Relaxed structures: CaV2O6

The amount of Te in CaV2O6 was varied, by putting it in place of one V atom in cells of 27 and 18 atoms. In each cell the atoms and the lattice relaxed.

CaV2O6 (C2/m), relaxed in PBEsol (VASP):
{"group": "C2/m", "cell": {"a": 10.32, "b": 3.621, "c": 7.171, "beta": 102.53}, "sites": [["Ca", "2a", 0, 0, 0], ["O", "4i", 0.1018, 0, 0.7423], ["O", "4i", 0.1324, 0.5, 0.132], ["O", "4i", 0.2427, 0, 0.3966], ["V", "4i", 0.2423, 0, 0.6735]]}

CaV2O6 (C2/m), relaxed in N12 (VASP):
{"group": "C2/m", "cell": {"a": 10.818, "b": 3.6, "c": 7.128, "beta": 99.83}, "sites": [["Ca", "2a", 0, 0, 0], ["O", "4i", 0.1124, 0.5, 0.1546], ["O", "4i", 0.1356, 0, 0.783], ["O", "4i", 0.2353, 0, 0.3977], ["V", "4i", 0.2421, 0.5, 0.3206]]}

Te substituting for V in CaV2O6 (C2/m), 16.7% Te, spin-polarized, relaxed in PBEsol (VASP):
27
Lattice="1.703 0 -7.0225 -5.1267 -5.5255 -0.0478 -5.1267 5.5255 -0.0478" pbc="T T T"
Ca -3.383 -1.852 -7.049
Ca 1.678 0 -6.976
Ca -3.383 1.852 -7.049
O -2.227 0 -6.16
O -2.254 -3.672 -6.146
O -2.254 3.672 -6.146
O -4.85 -1.926 -5.237
O 0.275 0 -5.156
O -4.85 1.926 -5.237
V -6.422 -1.881 -4.81
V -1.307 0 -4.751
V -6.422 1.881 -4.81
O -6.64 0 -4.402
O -1.604 -1.812 -4.278
O -1.604 1.812 -4.278
O -6.949 -1.916 -2.904
O -6.949 1.916 -2.904
O -1.835 0 -2.824
V -2.099 -1.788 -2.332
Te -7.296 0 -2.349
V -2.099 1.788 -2.332
O -3.671 -1.805 -1.883
O -9.077 0 -1.942
O -3.671 1.805 -1.883
O -6.278 -3.68 -0.992
O -6.278 3.68 -0.992
O -6.302 0 -0.755

Te substituting for V in CaV2O6 (C2/m), 25% Te, spin-polarized, relaxed in PBEsol (VASP) (doubtful):
18
Lattice="5.0538 1.8441 -0.0143 -0.0209 7.4346 0.0012 -1.7759 3.7232 7.033" pbc="T T T"
Ca 5.025 5.562 0.047
Ca 0.046 7.436 0.031
O 1.195 1.889 0.891
O 1.196 5.547 0.876
O 3.694 5.582 1.928
O 3.682 9.294 1.882
V 2.105 5.558 2.294
V 2.099 9.315 2.293
O 1.826 7.435 2.685
O 1.857 3.718 2.775
O 1.49 5.522 4.168
O 1.407 9.351 4.161
V 1.226 3.717 4.692
Te 1.081 7.421 4.724
O -0.704 7.351 5.127
O -0.343 3.75 5.159
O 2.156 11.163 6.079
O 2.043 7.401 6.335
